Relaxed structures: GaBO3

In GaBO3, one B atom in 8 was replaced by Si, Zn or Cd. All runs used one cell of 40 atoms, in which the atoms and the lattice relaxed.

Si substituting for B in GaBO3 (R-3c), 1 in 8, relaxed in PBE:
{"group": "R3", "cell": {"a": 9.357, "c": 14.584}, "sites": [["B", "3a", 0, 0, 0.752], ["B", "9b", 0.1637, 0.3357, 0.0783], ["B", "9b", 0.1662, 0.8287, 0.5812], ["Ga", "3a", 0, 0, 0.0004], ["Ga", "3a", 0, 0, 0.509], ["Ga", "9b", 0.1685, 0.3403, 0.8351], ["Ga", "9b", 0.1726, 0.351, 0.3317], ["O", "9b", 0.0001, 0.3491, 0.7512], ["O", "9b", 0.0014, 0.8523, 0.7501], ["O", "9b", 0.0021, 0.6509, 0.2452], ["O", "9b", 0.0094, 0.1663, 0.2554], ["O", "9b", 0.0217, 0.8306, 0.0819], ["O", "9b", 0.0238, 0.186, 0.5822], ["O", "9b", 0.1684, 0.4832, 0.5836], ["O", "9b", 0.1732, 0.1522, 0.4024], ["Si", "3a", 0, 0, 0.3034]]}

Zn substituting for B in GaBO3 (R-3c), 1 in 8, spin-polarized, relaxed in PBE:
{"group": "R32", "cell": {"a": 9.385, "c": 14.448}, "sites": [["B", "3b", 0, 0, 0.5], ["B", "9d", 0, 0.5068, 0], ["B", "9e", 0, 0.4984, 0.5], ["Ga", "6c", 0, 0, 0.2478], ["Ga", "18f", 0.0084, 0.5001, 0.2497], ["O", "9d", 0, 0.1914, 0], ["O", "9d", 0, 0.6546, 0], ["O", "9e", 0, 0.3495, 0.5], ["O", "9e", 0, 0.8523, 0.5], ["O", "18f", 0.0196, 0.835, 0.8358], ["O", "18f", 0.0276, 0.1834, 0.3334], ["Zn", "3a", 0, 0, 0]]}

Cd substituting for B in GaBO3 (R-3c), 1 in 8, spin-polarized, relaxed in PBE:
{"group": "R3", "cell": {"a": 9.429, "c": 14.57}, "sites": [["B", "3a", 0, 0, 0.7515], ["B", "9b", 0.0019, 0.4971, 0.7497], ["B", "9b", 0.159, 0.8213, 0.582], ["Cd", "3a", 0, 0, 0.3007], ["Ga", "3a", 0, 0, 0.0011], ["Ga", "3a", 0, 0, 0.5035], ["Ga", "9b", 0.0001, 0.4968, 0.4986], ["Ga", "9b", 0.1688, 0.3555, 0.3288], ["O", "9b", 0.0012, 0.3486, 0.7469], ["O", "9b", 0.0113, 0.6754, 0.5827], ["O", "9b", 0.0125, 0.2041, 0.2431], ["O", "9b", 0.0206, 0.835, 0.083], ["O", "9b", 0.0353, 0.1846, 0.5833], ["O", "9b", 0.1474, 0.1473, 0.7495], ["O", "9b", 0.1703, 0.6893, 0.0834], ["O", "9b", 0.178, 0.4837, 0.5819]]}
